Computed properties of NbReS2Se2 (P-6m2)

This crystal was derived from NbWS2Se2 (P-6m2; itself made from WSe2 by substitution) by replacing W by Re.

Method
Structure relaxed by PBE+D3(BJ) in our DFT code.

Computing times, on virtual CPUs of a shared Intel Xeon (Granite Rapids) server
Method | k-points | One run
PBE+D3(BJ) (our DFT code) | 14×14×3 | 75 s on 1 CPU
rSCAN (GPAW) | 14×14×3 | not given
One run is the wall time to compute the 6-atom cell from scratch, at fixed geometry with those k-points, plus any analysis of its bands, orbitals and charges, which differs between methods.

A machine-learned potential finds that this structure, once disturbed, distorts and gains at least 19 meV per atom. The density of states is a broadened average over interpolated bands, and can be 20% or more from the value at the Fermi level itself. The formation energy's elemental references include the S8 molecule.

Properties
Method | Formation energy (eV/atom) | Volume per atom (Å³) | Density of states at E_F (states/eV per atom)
PBE+D3(BJ) | −0.617 | 19.16 | 0.74

It has no band gap in PBE+D3(BJ), and the states at the Fermi level are mainly Nb d and Re d.

Structure
data_NbReS2Se2
_symmetry_space_group_name_H-M 'P-6m2'
_symmetry_Int_Tables_number 187
_cell_length_a 3.322
_cell_length_b 3.322
_cell_length_c 12.026
_cell_angle_alpha 90
_cell_angle_beta 90
_cell_angle_gamma 120
loop_
_atom_site_label
_atom_site_fract_x
_atom_site_fract_y
_atom_site_fract_z
S1 0.6667 0.3333 0.1203
Se1 0.3333 0.6667 0.3571
Nb1 0.6667 0.3333 0.5
Re1 0.3333 0.6667 0